Tetragonal Fe2CoSi from first principles

Fe2CoSi was derived from Fe2CoAl (P4/mmm; itself made from CoFe by substitution) by replacing Al by Si.

Structure relaxed by PBE in our DFT code. Also run on that structure: revTPSS (VASP). Relaxed separately: the machine-learned potential PET-OMat-S.

Computing times, on virtual CPUs of a shared Intel Xeon (Granite Rapids) server
Method | k-points | One run
PBE (our DFT code) | 11×11×10 | 89 s on 1 CPU
revTPSS (VASP) | 11×11×10 | not given
PET-OMat-S | n/a | under 1 s on 1 CPU
One run is the wall time to compute the 4-atom cell from scratch, at fixed geometry with those k-points, plus any analysis of its bands, orbitals and charges, which differs between methods.

A machine-learned potential finds that this structure, once disturbed, distorts and gains at least 41 meV per atom. The density of states is a broadened average over interpolated bands, and can be 20% or more from the value at the Fermi level itself. The Fermi velocity is from interpolated bands, which at times puts it 10 to 20% too low. Bulk Fe2CoSi was computed with parallel spins. At its relaxed geometry under PBE, the lower of two antiparallel starts ends about 20 meV per magnetic atom higher, and no other order was tried.

The crystal is tetragonal (P4/mmm). Its primitive cell in extended XYZ format, in Å:
4
Lattice="3.4577 0 0 0 3.4577 0 0 0 3.7333" pbc="T T T"
Si 1.729 1.729 1.867
Fe 0 1.729 0
Fe 1.729 0 0
Co 0 0 1.867

At 0 K, PBE finds it unstable against strain.

Property | PBE | PET-OMat-S | revTPSS
Formation energy (eV/atom) | −0.270 | −0.274 | n/a
Spin moment per atom (μB) | 1.26 | n/a | 1.29
Volume per atom (Å³) | 11.16 | 11.18 | n/a
Density of states at E_F (states/eV per atom) | 0.83 | n/a | 0.74
Highest phonon at Γ (cm⁻¹) | 342 | 349 | n/a
Mean Fermi velocity (10⁵ m/s) | 2.0 | n/a | 2.2

It has no band gap in PBE, and the states at the Fermi level are mainly Fe d and Co d.

A sample of this composition has been made, with a cell that fits F-43m (Fischer et al., 2016).